Relaxed structures: InGa2N3

A uniaxial stress strained InGa2N3 along [010]. Positive strain is tensile. Indices refer to the conventional cell of the ordered crystal (Cm). On the cubic axes of the simpler crystal in which Ga and In aren't told apart, [010] is of the type <110>. The atoms and the rest of the lattice relaxed, so that the only stress is the imposed one.

InGa2N3 (Cm), relaxed in PBEsol (VASP):
{"group": "Cm", "cell": {"a": 14.34, "b": 3.282, "c": 6.614, "beta": 103.21}, "sites": [["Ga", "2a", 0.0028, 0, 0.9892], ["Ga", "2a", 0.166, 0.5, 0.8284], ["Ga", "2a", 0.3359, 0, 0.6741], ["Ga", "2a", 0.4974, 0.5, 0.51], ["In", "2a", 0.1623, 0.5, 0.3382], ["In", "2a", 0.3389, 0, 0.1641], ["N", "2a", 0.0655, 0, 0.2859], ["N", "2a", 0.0862, 0, 0.7868], ["N", "2a", 0.2431, 0.5, 0.1074], ["N", "2a", 0.2564, 0.5, 0.6439], ["N", "2a", 0.4194, 0, 0.4798], ["N", "2a", 0.4262, 0, 0.9421]]}

InGa2N3 (Cm), relaxed in PW91 (SIESTA):
{"group": "Cm", "cell": {"a": 14.579, "b": 3.338, "c": 6.724, "beta": 103.21}, "sites": [["Ga", "2a", 0.0028, 0, 0.9888], ["Ga", "2a", 0.1661, 0.5, 0.8283], ["Ga", "2a", 0.3361, 0, 0.6744], ["Ga", "2a", 0.4973, 0.5, 0.5103], ["In", "2a", 0.162, 0.5, 0.3383], ["In", "2a", 0.3388, 0, 0.1638], ["N", "2a", 0.0657, 0, 0.2861], ["N", "2a", 0.0862, 0, 0.7868], ["N", "2a", 0.2431, 0.5, 0.1075], ["N", "2a", 0.2564, 0.5, 0.6437], ["N", "2a", 0.4193, 0, 0.4795], ["N", "2a", 0.4262, 0, 0.9424]]}

InGa2N3 (Cm), -1% uniaxial strain along [010], relaxed in PBEsol (VASP):
{"group": "Cm", "cell": {"a": 14.421, "b": 3.249, "c": 6.609, "beta": 103.12}, "sites": [["Ga", "2a", 0.003, 0, 0.9894], ["Ga", "2a", 0.1662, 0.5, 0.8286], ["Ga", "2a", 0.336, 0, 0.6742], ["Ga", "2a", 0.4976, 0.5, 0.51], ["In", "2a", 0.1627, 0.5, 0.3384], ["In", "2a", 0.3393, 0, 0.1642], ["N", "2a", 0.0654, 0, 0.2858], ["N", "2a", 0.086, 0, 0.7866], ["N", "2a", 0.2428, 0.5, 0.1072], ["N", "2a", 0.2561, 0.5, 0.6439], ["N", "2a", 0.4192, 0, 0.4798], ["N", "2a", 0.4258, 0, 0.9418]]}

InGa2N3 (Cm), -1% uniaxial strain along [010], relaxed in PW91 (SIESTA):
{"group": "Cm", "cell": {"a": 14.661, "b": 3.304, "c": 6.718, "beta": 103.13}, "sites": [["Ga", "2a", 0.003, 0, 0.9889], ["Ga", "2a", 0.1663, 0.5, 0.8285], ["Ga", "2a", 0.3362, 0, 0.6744], ["Ga", "2a", 0.4975, 0.5, 0.5104], ["In", "2a", 0.1624, 0.5, 0.3385], ["In", "2a", 0.3391, 0, 0.164], ["N", "2a", 0.0655, 0, 0.2861], ["N", "2a", 0.0861, 0, 0.7867], ["N", "2a", 0.2429, 0.5, 0.1074], ["N", "2a", 0.2562, 0.5, 0.6437], ["N", "2a", 0.4191, 0, 0.4795], ["N", "2a", 0.4259, 0, 0.9421]]}

InGa2N3 (Cm), -2% uniaxial strain along [010], relaxed in PBEsol (VASP):
{"group": "Cm", "cell": {"a": 14.502, "b": 3.216, "c": 6.605, "beta": 103.03}, "sites": [["Ga", "2a", 0.0031, 0, 0.9895], ["Ga", "2a", 0.1664, 0.5, 0.8287], ["Ga", "2a", 0.3361, 0, 0.6742], ["Ga", "2a", 0.4978, 0.5, 0.5101], ["In", "2a", 0.1631, 0.5, 0.3386], ["In", "2a", 0.3396, 0, 0.1644], ["N", "2a", 0.0652, 0, 0.2857], ["N", "2a", 0.0857, 0, 0.7865], ["N", "2a", 0.2426, 0.5, 0.107], ["N", "2a", 0.2559, 0.5, 0.6439], ["N", "2a", 0.4189, 0, 0.4798], ["N", "2a", 0.4255, 0, 0.9415]]}

InGa2N3 (Cm), -2% uniaxial strain along [010], relaxed in PW91 (SIESTA):
{"group": "Cm", "cell": {"a": 14.741, "b": 3.271, "c": 6.713, "beta": 103.04}, "sites": [["Ga", "2a", 0.0032, 0, 0.989], ["Ga", "2a", 0.1664, 0.5, 0.8286], ["Ga", "2a", 0.3363, 0, 0.6744], ["Ga", "2a", 0.4977, 0.5, 0.5104], ["In", "2a", 0.1628, 0.5, 0.3387], ["In", "2a", 0.3395, 0, 0.1641], ["N", "2a", 0.0654, 0, 0.286], ["N", "2a", 0.0858, 0, 0.7865], ["N", "2a", 0.2427, 0.5, 0.1072], ["N", "2a", 0.2559, 0.5, 0.6437], ["N", "2a", 0.4188, 0, 0.4795], ["N", "2a", 0.4255, 0, 0.9418]]}

InGa2N3 (Cm), -3% uniaxial strain along [010], relaxed in PBEsol (VASP):
{"group": "Cm", "cell": {"a": 14.58, "b": 3.183, "c": 6.6, "beta": 102.95}, "sites": [["Ga", "2a", 0.0033, 0, 0.9896], ["Ga", "2a", 0.1665, 0.5, 0.8289], ["Ga", "2a", 0.3363, 0, 0.6743], ["Ga", "2a", 0.4981, 0.5, 0.5102], ["In", "2a", 0.1635, 0.5, 0.3388], ["In", "2a", 0.3399, 0, 0.1646], ["N", "2a", 0.0651, 0, 0.2856], ["N", "2a", 0.0855, 0, 0.7863], ["N", "2a", 0.2424, 0.5, 0.1068], ["N", "2a", 0.2556, 0.5, 0.6439], ["N", "2a", 0.4186, 0, 0.4798], ["N", "2a", 0.4252, 0, 0.9412]]}

InGa2N3 (Cm), -3% uniaxial strain along [010], relaxed in PW91 (SIESTA):
{"group": "Cm", "cell": {"a": 14.817, "b": 3.237, "c": 6.708, "beta": 102.96}, "sites": [["Ga", "2a", 0.0033, 0, 0.9892], ["Ga", "2a", 0.1666, 0.5, 0.8288], ["Ga", "2a", 0.3364, 0, 0.6745], ["Ga", "2a", 0.4979, 0.5, 0.5105], ["In", "2a", 0.1632, 0.5, 0.3389], ["In", "2a", 0.3398, 0, 0.1643], ["N", "2a", 0.0652, 0, 0.2859], ["N", "2a", 0.0856, 0, 0.7864], ["N", "2a", 0.2424, 0.5, 0.107], ["N", "2a", 0.2557, 0.5, 0.6437], ["N", "2a", 0.4186, 0, 0.4795], ["N", "2a", 0.4252, 0, 0.9415]]}

InGa2N3 (Cm), -3% uniaxial strain along [010], other dimensions held, relaxed in PBEsol (VASP):
{"group": "Cm", "cell": {"a": 14.34, "b": 3.183, "c": 6.614, "beta": 103.21}, "sites": [["Ga", "2a", 0.0037, 0, 0.9893], ["Ga", "2a", 0.1666, 0.5, 0.8289], ["Ga", "2a", 0.3361, 0, 0.6744], ["Ga", "2a", 0.498, 0.5, 0.5106], ["In", "2a", 0.1636, 0.5, 0.3389], ["In", "2a", 0.3406, 0, 0.1647], ["N", "2a", 0.0644, 0, 0.2854], ["N", "2a", 0.0855, 0, 0.7862], ["N", "2a", 0.2423, 0.5, 0.1068], ["N", "2a", 0.2554, 0.5, 0.644], ["N", "2a", 0.4183, 0, 0.48], ["N", "2a", 0.4254, 0, 0.9409]]}

InGa2N3 (Cm), -3% uniaxial strain along [010], other dimensions held, relaxed in PW91 (SIESTA):
{"group": "Cm", "cell": {"a": 14.579, "b": 3.237, "c": 6.724, "beta": 103.21}, "sites": [["Ga", "2a", 0.0036, 0, 0.9891], ["Ga", "2a", 0.1666, 0.5, 0.8285], ["Ga", "2a", 0.3362, 0, 0.6746], ["Ga", "2a", 0.4979, 0.5, 0.511], ["In", "2a", 0.1634, 0.5, 0.3387], ["In", "2a", 0.3404, 0, 0.1645], ["N", "2a", 0.0646, 0, 0.2857], ["N", "2a", 0.0857, 0, 0.7863], ["N", "2a", 0.2424, 0.5, 0.1068], ["N", "2a", 0.2555, 0.5, 0.6437], ["N", "2a", 0.4183, 0, 0.4798], ["N", "2a", 0.4255, 0, 0.9412]]}
